Computed properties of Cu2SiGeAs2Te2 (R3m)

This crystal was modelled from CuGeAsTe (R3m) by making a 1 + 1 superlattice of Ge and Si (0001) planes (on the ordered crystal's own axes).

Method
Structure relaxed by r2SCAN in the program VASP. Relaxed separately: PBEsol (VASP) and the machine-learned potential PET-OMat-S.

Computing times, on virtual CPUs of a shared Intel Xeon server
Method | k-points | One run
r2SCAN (VASP) | 11×11×11 | 3.4 min on 16 CPUs
PBEsol (VASP) | 11×11×11 | 3.6 min on 6 CPUs
OFR2 (VASP) | 11×11×11 | 3.4 min on 12 CPUs
PET-OMat-S | n/a | under 1 s on 1 CPU
One run is the wall time to compute the 8-atom cell from scratch, at fixed geometry with those k-points, plus any analysis of its bands, orbitals and charges, which differs between methods.

The density of states is a broadened average over interpolated bands, and can be 20% or more from the value at the Fermi level itself. The k-mesh alone can make changes of about 3% in the density of states, so its trend here is hardly resolved.

Structure
data_Cu2SiGeAs2Te2
_symmetry_space_group_name_H-M 'R3m'
_symmetry_Int_Tables_number 160
_cell_length_a 4.073
_cell_length_b 4.073
_cell_length_c 40.042
_cell_angle_alpha 90
_cell_angle_beta 90
_cell_angle_gamma 120
loop_
_atom_site_label
_atom_site_fract_x
_atom_site_fract_y
_atom_site_fract_z
Cu1 0 0 0.9997
Cu2 0 0 0.5014
Si1 0 0 0.2494
Ge1 0 0 0.7492
As1 0 0 0.5602
As2 0 0 0.0581
Te1 0 0 0.3121
Te2 0 0 0.8142

Properties
Property | Method and value
Formation energy (eV/atom) | r2SCAN gives −0.043, PBEsol gives 0.010, PET-OMat-S gives −0.023
Volume per atom (Å³) | r2SCAN gives 23.97, PBEsol gives 23.69, PET-OMat-S gives 24.77
Bulk modulus (GPa) | PET-OMat-S gives 58
Density of states within 0.4 eV of E_F (states/eV per atom) | r2SCAN gives 0.27, PBEsol gives 0.30

It has no band gap in r2SCAN.

Stability
At 0 K, PET-OMat-S finds no imaginary vibration in a supercell of 32 atoms.